Relaxed structures: HfTiO4

Films of HfTiO4 with (100) faces were cut to different thicknesses. Each has the bulk's composition, and bare surfaces. Indices refer to the conventional cell of the ordered crystal (Pmma). The in-plane lattice was held at the bulk's, and all atoms relaxed.

HfTiO4 (Pmma), relaxed in PBE (VASP):
{"group": "Pmma", "cell": {"a": 3.92, "b": 3.904, "c": 10.14}, "sites": [["Hf", "2e", 0.25, 0, 0.1346], ["O", "2e", 0.25, 0, 0.3468], ["O", "2e", 0.25, 0, 0.9213], ["O", "2f", 0.25, 0.5, 0.1886], ["O", "2f", 0.25, 0.5, 0.579], ["Ti", "2f", 0.25, 0.5, 0.3861]]}

The (100) surface of HfTiO4 (Pmma), 3.9 Å film, relaxed in PBE (VASP):
12
Lattice="3.9038 0 0 0 10.1402 0 0 0 14.96" pbc="T T F"
O 1.952 5.299 6.257
O 1.952 1.862 6.392
O 0 9.492 6.352
Hf 0 1.31 6.803
O 0 3.38 7.229
Ti 1.952 3.769 7.173
O 0 6.76 7.731
Ti 1.952 6.371 7.787
Hf 0 8.831 8.157
O 0 0.648 8.608
O 1.952 8.279 8.568
O 1.952 4.841 8.703

The (100) surface of HfTiO4 (Pmma), 5.9 Å film, relaxed in PBE (VASP):
18
Lattice="3.9038 0 0 0 10.1402 0 0 0 16.92" pbc="T T F"
O 1.952 1.824 6.058
O 0 3.572 6.26
Hf 0 1.39 6.562
Ti 1.952 3.909 6.602
O 1.952 5.675 6.571
O 0 9.58 6.773
O 0 1.691 8.46
O 1.952 3.964 8.46
Ti 1.952 6.126 8.46
O 0 6.457 8.46
O 1.952 8.047 8.46
Hf 0 8.578 8.46
O 0 9.58 10.147
Ti 1.952 3.909 10.318
O 1.952 5.675 10.349
Hf 0 1.39 10.358
O 0 3.572 10.66
O 1.952 1.824 10.862

The (100) surface of HfTiO4 (Pmma), 7.8 Å film, relaxed in PBE (VASP):
24
Lattice="3.9038 0 0 0 10.1402 0 0 0 18.8801" pbc="T T F"
O 1.952 1.833 6.221
O 0 9.506 6.41
O 1.952 5.647 6.523
Hf 0 1.31 6.621
O 0 3.481 6.574
Ti 1.952 3.856 6.81
Ti 1.952 6.273 8.271
O 0 6.658 8.318
O 1.952 8.249 8.31
Hf 0 8.809 8.263
O 0 0.88 8.531
O 1.952 4.191 8.577
O 1.952 5.949 10.303
O 0 9.26 10.349
Hf 0 1.331 10.617
O 1.952 1.891 10.57
O 0 3.483 10.562
Ti 1.952 3.868 10.609
Ti 1.952 6.284 12.07
O 0 6.659 12.306
Hf 0 8.83 12.259
O 1.952 4.494 12.357
O 0 0.634 12.47
O 1.952 8.307 12.659
